Computed properties of MnFe3PtNi (Pmm2)

MnFe3PtNi was built from MnFe3PtPd (Pmm2; itself made from FePt by substitution) by replacing Pd by Ni.

Structure relaxed by PBEsol in the program VASP. Also run on that structure: the hybrid HSE06 (our DFT code). Relaxed separately: the machine-learned potential PET-OMat-S and r2SCAN (our DFT code).

Computing times, on virtual CPUs of a shared AMD EPYC server
Method | k-points | One run
PBEsol (VASP) | 15×11×5 | not given
TM (VASP) | 15×11×5 | not given
r2SCAN (our DFT code) | 15×11×5 | 2.6 min on 1 CPU
HSE06 (our DFT code) | 12×9×4 | 3.7 min on 8 CPUs
PET-OMat-S | n/a | under 1 s on 1 CPU
PBEsol+DMFT (w2dynamics) | 16×12×6 | not given
One run is the wall time to compute the 6-atom cell from scratch, at fixed geometry with those k-points, plus any analysis of its bands, orbitals and charges, which differs between methods. DMFT's k-points and times are for primitive cells, which can have fewer atoms, and one run covers its bands and all the iterations of its loop.

The formation energy's elemental references include antiferromagnetic fcc Mn. HSE06 tends to make a metal's bands too wide and its moments too large, so a GGA is often nearer to measurement. The density of states is a broadened average over interpolated bands, and can be 20% or more from the value at the Fermi level itself. The spins were started parallel, and another order may lie lower.

The crystal is orthorhombic (Pmm2). Its primitive cell in fractional coordinates:
a, b, c = 2.559, 3.591, 7.612 Å; α, β, γ = 90°, 90°, 90°
Mn 0.5 0.5 0.1611
Fe 0 0 0.9998
Fe 0 0 0.3176
Fe 0 0 0.6811
Ni 0.5 0.5 0.8413
Pt 0.5 0.5 0.4991

Property | Method and value
Formation energy (eV/atom) | PET-OMat-S gives −0.049
Spin moment per atom (μB) | HSE06 gives 2.32, r2SCAN gives 2.28
Volume per atom (Å³) | PET-OMat-S gives 11.66
Bulk modulus (GPa) | PET-OMat-S gives 128
Density of states at E_F (states/eV per atom) | HSE06 gives 0.29, r2SCAN gives 0.45

Dynamical mean-field theory (PBEsol+DMFT in w2dynamics; U = 6.6 eV and J = 0.82 eV on Fe d; U = 6 eV and J = 0.76 eV on Mn d; U = 8.5 eV and J = 0.93 eV on Ni d) describes the paramagnet at 600 K. Such results depend on U and J. The paramagnet is a bad metal, in which d electrons of Fe scatter too strongly to form quasiparticles, so it has no mass enhancement. It has unscreened d moments of up to 2.0 μB.

At 0 K, PBEsol in our DFT code finds no imaginary vibration at the zone centre.